Relaxed structures: VAsO5

Biaxial strain was applied to VAsO5 in the (001) plane. Positive strain is tensile. Indices refer to the conventional cell of the ordered crystal (Pmn21). The atoms and the rest of the lattice relaxed, so that the only stress is the imposed one.

VAsO5 (Pmn21), -0.75% biaxial strain in the (001) plane, relaxed in PBE+D3(BJ) (VASP):
{"group": "Pmn2_1", "cell": {"a": 3.569, "b": 4.639, "c": 11.022}, "sites": [["As", "2a", 0, 0.1569, 0.1508], ["O", "2a", 0, 0.4555, 0.861], ["O", "2a", 0, 0.5083, 0.1446], ["O", "2a", 0, 0.9737, 0.6783], ["O", "2a", 0, 0.9898, 0.003], ["O", "2a", 0, 0.9962, 0.3102], ["V", "2a", 0, 0.1146, 0.8522]]}

VAsO5 (Pmn21), -1.5% biaxial strain in the (001) plane, relaxed in PBE+D3(BJ) (VASP):
{"group": "Pmn2_1", "cell": {"a": 3.542, "b": 4.603, "c": 11.101}, "sites": [["As", "2a", 0, 0.1549, 0.1502], ["O", "2a", 0, 0.4587, 0.8611], ["O", "2a", 0, 0.5091, 0.1445], ["O", "2a", 0, 0.9798, 0.6782], ["O", "2a", 0, 0.9909, 0.0027], ["O", "2a", 0, 0.9992, 0.3106], ["V", "2a", 0, 0.1151, 0.8528]]}

VAsO5 (Pmn21), -2.25% biaxial strain in the (001) plane, relaxed in PBE+D3(BJ) (VASP):
{"group": "Pmn2_1", "cell": {"a": 3.515, "b": 4.568, "c": 11.181}, "sites": [["As", "2a", 0, 0.1526, 0.1496], ["O", "2a", 0, 0.0019, 0.311], ["O", "2a", 0, 0.4621, 0.8611], ["O", "2a", 0, 0.5095, 0.1445], ["O", "2a", 0, 0.9862, 0.6781], ["O", "2a", 0, 0.992, 0.0024], ["V", "2a", 0, 0.1157, 0.8534]]}

VAsO5 (Pmn21), -2.25% biaxial strain in the (001) plane, other dimensions held, relaxed in PBE+D3(BJ) (VASP):
{"group": "Pmn2_1", "cell": {"a": 3.515, "b": 4.568, "c": 10.946}, "sites": [["As", "2a", 0, 0.1612, 0.1507], ["O", "2a", 0, 0.4681, 0.8615], ["O", "2a", 0, 0.5178, 0.1447], ["O", "2a", 0, 0.9763, 0.6771], ["O", "2a", 0, 0.9932, 0.0026], ["O", "2a", 0, 0.9988, 0.3113], ["V", "2a", 0, 0.1218, 0.852]]}
